Relaxed structures: Ca2LaN2

In Ca2LaN2, a fraction x of the Ca atoms was replaced by Ba. Every composition used one cell of 10 atoms with 4 of these sites, and the atoms and the lattice relaxed.

Ca2LaN2 (C2/m), relaxed in r2SCAN+D3(BJ) (VASP):
{"group": "C2/m", "cell": {"a": 6.342, "b": 3.66, "c": 9.647, "beta": 102.67}, "sites": [["Ca", "4i", 0.2349, 0, 0.7049], ["La", "2a", 0, 0, 0], ["N", "4i", 0.112, 0.5, 0.8362]]}

Ca2LaN2 (C2/m), relaxed in rev-vdW-DF2 (VASP):
{"group": "C2/m", "cell": {"a": 6.342, "b": 3.661, "c": 9.649, "beta": 102.66}, "sites": [["Ca", "4i", 0.2348, 0, 0.7044], ["La", "2a", 0, 0, 0], ["N", "4i", 0.112, 0.5, 0.8361]]}

Ca2LaN2 (C2/m), relaxed in vdW-DF2 (VASP):
{"group": "C2/m", "cell": {"a": 6.476, "b": 3.738, "c": 9.758, "beta": 102.77}, "sites": [["Ca", "4i", 0.2344, 0, 0.7027], ["La", "2a", 0, 0, 0], ["N", "4i", 0.1113, 0.5, 0.8339]]}

BaCa3La2N4 (Pm), relaxed in rev-vdW-DF2 (VASP):
{"group": "Pm", "cell": {"a": 6.421, "b": 3.701, "c": 9.959, "beta": 102.61}, "sites": [["Ba", "1a", 0.2233, 0, 0.685], ["Ca", "1a", 0.7621, 0, 0.2897], ["Ca", "1b", 0.2669, 0.5, 0.2849], ["Ca", "1b", 0.7383, 0.5, 0.7195], ["La", "1a", 0.001, 0, 0.0042], ["La", "1b", 0.5018, 0.5, 0.003], ["N", "1a", 0.3906, 0, 0.1595], ["N", "1a", 0.6221, 0, 0.8452], ["N", "1b", 0.1073, 0.5, 0.8471], ["N", "1b", 0.8867, 0.5, 0.162]]}

BaCa3La2N4 (Pm), relaxed in vdW-DF2 (VASP):
{"group": "Pm", "cell": {"a": 6.571, "b": 3.793, "c": 10.129, "beta": 102.36}, "sites": [["Ba", "1a", 0.2258, 0, 0.682], ["Ca", "1a", 0.76, 0, 0.2896], ["Ca", "1b", 0.2633, 0.5, 0.2844], ["Ca", "1b", 0.7417, 0.5, 0.7209], ["La", "1a", 0.0033, 0, 0.0034], ["La", "1b", 0.5043, 0.5, 0.0037], ["N", "1a", 0.3884, 0, 0.1606], ["N", "1a", 0.6233, 0, 0.8448], ["N", "1b", 0.1058, 0.5, 0.8474], ["N", "1b", 0.884, 0.5, 0.1632]]}

BaCaLaN2 (P2/m), relaxed in rev-vdW-DF2 (VASP):
{"group": "P2/m", "cell": {"a": 6.498, "b": 3.748, "c": 10.223, "beta": 98.49}, "sites": [["Ba", "2m", 0.2593, 0, 0.6924], ["Ca", "2n", 0.2292, 0.5, 0.2664], ["La", "1a", 0, 0, 0], ["La", "1e", 0.5, 0.5, 0], ["N", "2m", 0.3638, 0, 0.1495], ["N", "2n", 0.1245, 0.5, 0.8498]]}

BaCaLaN2 (P2/m), relaxed in vdW-DF2 (VASP):
{"group": "P2/m", "cell": {"a": 6.661, "b": 3.849, "c": 10.401, "beta": 97.9}, "sites": [["Ba", "2m", 0.2633, 0, 0.6894], ["Ca", "2n", 0.2229, 0.5, 0.2646], ["La", "1a", 0, 0, 0], ["La", "1e", 0.5, 0.5, 0], ["N", "2m", 0.3596, 0, 0.1497], ["N", "2n", 0.1259, 0.5, 0.8496]]}

Ba3CaLa2N4 (Pm), relaxed in rev-vdW-DF2 (VASP):
{"group": "Pm", "cell": {"a": 6.554, "b": 3.78, "c": 10.52, "beta": 101.84}, "sites": [["Ba", "1a", 0.7653, 0, 0.2901], ["Ba", "1b", 0.261, 0.5, 0.2941], ["Ba", "1b", 0.7308, 0.5, 0.7], ["Ca", "1a", 0.2465, 0, 0.7345], ["La", "1a", 0.9998, 0, 0.996], ["La", "1b", 0.499, 0.5, 0.9976], ["N", "1a", 0.3801, 0, 0.1441], ["N", "1a", 0.6095, 0, 0.8506], ["N", "1b", 0.1255, 0.5, 0.8511], ["N", "1b", 0.8825, 0.5, 0.142]]}

Ba3CaLa2N4 (Pm), relaxed in vdW-DF2 (VASP):
{"group": "Pm", "cell": {"a": 6.754, "b": 3.895, "c": 10.743, "beta": 101.83}, "sites": [["Ba", "1a", 0.7642, 0, 0.2902], ["Ba", "1b", 0.2615, 0.5, 0.2959], ["Ba", "1b", 0.7306, 0.5, 0.6984], ["Ca", "1a", 0.2482, 0, 0.736], ["La", "1a", 0.0012, 0, 0.9964], ["La", "1b", 0.499, 0.5, 0.9964], ["N", "1a", 0.3783, 0, 0.1442], ["N", "1a", 0.6067, 0, 0.8511], ["N", "1b", 0.1282, 0.5, 0.851], ["N", "1b", 0.8821, 0.5, 0.1404]]}

Ba2LaN2 (C2/m), relaxed in r2SCAN+D3(BJ) (VASP):
{"group": "C2/m", "cell": {"a": 6.633, "b": 3.827, "c": 10.896, "beta": 101.79}, "sites": [["Ba", "4i", 0.2382, 0, 0.717], ["La", "2a", 0, 0, 0], ["N", "4i", 0.1195, 0.5, 0.8602]]}

Ba2LaN2 (C2/m), relaxed in rev-vdW-DF2 (VASP):
{"group": "C2/m", "cell": {"a": 6.619, "b": 3.82, "c": 10.814, "beta": 101.84}, "sites": [["Ba", "4i", 0.2376, 0, 0.715], ["La", "2a", 0, 0, 0], ["N", "4i", 0.1192, 0.5, 0.8591]]}

Ba2LaN2 (C2/m), relaxed in vdW-DF2 (VASP):
{"group": "C2/m", "cell": {"a": 6.843, "b": 3.949, "c": 11.023, "beta": 102.0}, "sites": [["Ba", "4i", 0.237, 0, 0.7132], ["La", "2a", 0, 0, 0], ["N", "4i", 0.1195, 0.5, 0.8595]]}
